Computed properties of YBiO3 (P3m1)

This crystal was derived from Y2O3 (P-3m1) by making a 1 + 1 superlattice of Y and Bi (0001) planes.

How was it computed?
We optimised the atoms and lattice with plane-wave HSE06 in VASP, keeping the symmetry. We then ran RPA@r2SCAN (VASP) on the result. For comparison we relaxed it with r2SCAN (VASP).

Computing times, on virtual CPUs of a shared Intel Xeon server
Method | k-points | One run
HSE06 (VASP) | 4×4×2 | not given
r2SCAN (VASP) | 9×9×5 | not given
MS2 (GPAW) | 9×9×5 | 2.2 min on 4 CPUs
MS1 (VASP) | 9×9×5 | not given
DD-r2SCANH (VASP) | 5×5×3 | not given
G0W0@HSE06 (VASP) | 6×6×3 | not given
evGW@r2SCAN (VASP) | 6×6×3 | not given
RPA@r2SCAN (VASP) | n/a | not given
G0W0+BSE (VASP) | 9×9×5 | not given
One run is the wall time to compute the 5-atom cell from scratch, at fixed geometry with those k-points, plus any analysis of its bands, orbitals and charges, which differs between methods. One run of DD-r2SCANH (VASP) leaves out the run for its permittivity. Semilocal runs correct the energies, forces and stresses of HSE06 (VASP) for a coarse k-mesh, and a single run's time leaves them out. The time of a method with +BSE in its name includes its semilocal bands and screening, but not the run whose gap it borrows. The RPA's time for a cell covers about twenty starts of its program, on the primitive cell and several k-meshes, which count as one run.

Spin-orbit coupling is left out of the properties listed below, though the crystal holds Bi. The RPA's numerical error is about 5 meV per atom in a crystal with a clear gap and 15 in one without, or at times three times that, so it doesn't resolve smaller differences. The HSE06 k-mesh is coarse, which can put its gap about 0.1 eV off.

Where are the atoms?
The crystal is trigonal (P3m1). Its primitive cell in JSON:
{"lattice_angstrom": [[3.7385, 0.0, 0.0], [-1.8692, 3.2376, 0.0], [0.0, 0.0, 5.9759]], "species": ["O", "O", "O", "Bi", "Y"], "fractional": [[0.0, 0.0, 0.9643], [0.6667, 0.3333, 0.6369], [0.3333, 0.6667, 0.3696], [0.6667, 0.3333, 0.2649], [0.3333, 0.6667, 0.7644]]}

What is known of its stability?
At 0 K, PBEsol in the program VASP finds no imaginary vibration at the zone centre.

What does the calculation predict?
Property | Method and value
Band gap (eV) | HSE06 gives 3.75, r2SCAN gives 2.95
Formation energy (eV/atom) | HSE06 gives −2.379, r2SCAN gives −2.543, RPA@r2SCAN gives −2.529
Volume per atom (Å³) | HSE06 gives 14.47, r2SCAN gives 14.57
Bulk modulus (GPa) | HSE06 gives 122, r2SCAN gives 127

In HSE06 the gap is direct; the valence edge is mainly O p. evGW@r2SCAN tends to overestimate gaps. The self-consistent evGW@r2SCAN in the program VASP gives a band gap of 4.07 eV. Excitons were added by the Bethe-Salpeter equation (G0W0+BSE, in VASP), on r2SCAN bands moved rigidly to the gap of G0W0@HSE06. The equation's k-mesh and limited bands can put its refractive index 5% off, or 10% near the absorption edge. Too narrow a borrowed gap puts the excitons too low by as much, and an index too high. In G0W0+BSE, the mean refractive index at 589 nm is 2.46.

What has been measured?
A sample of this composition has been made, with a cell that fits Fm-3m (Jenderka et al., 2016).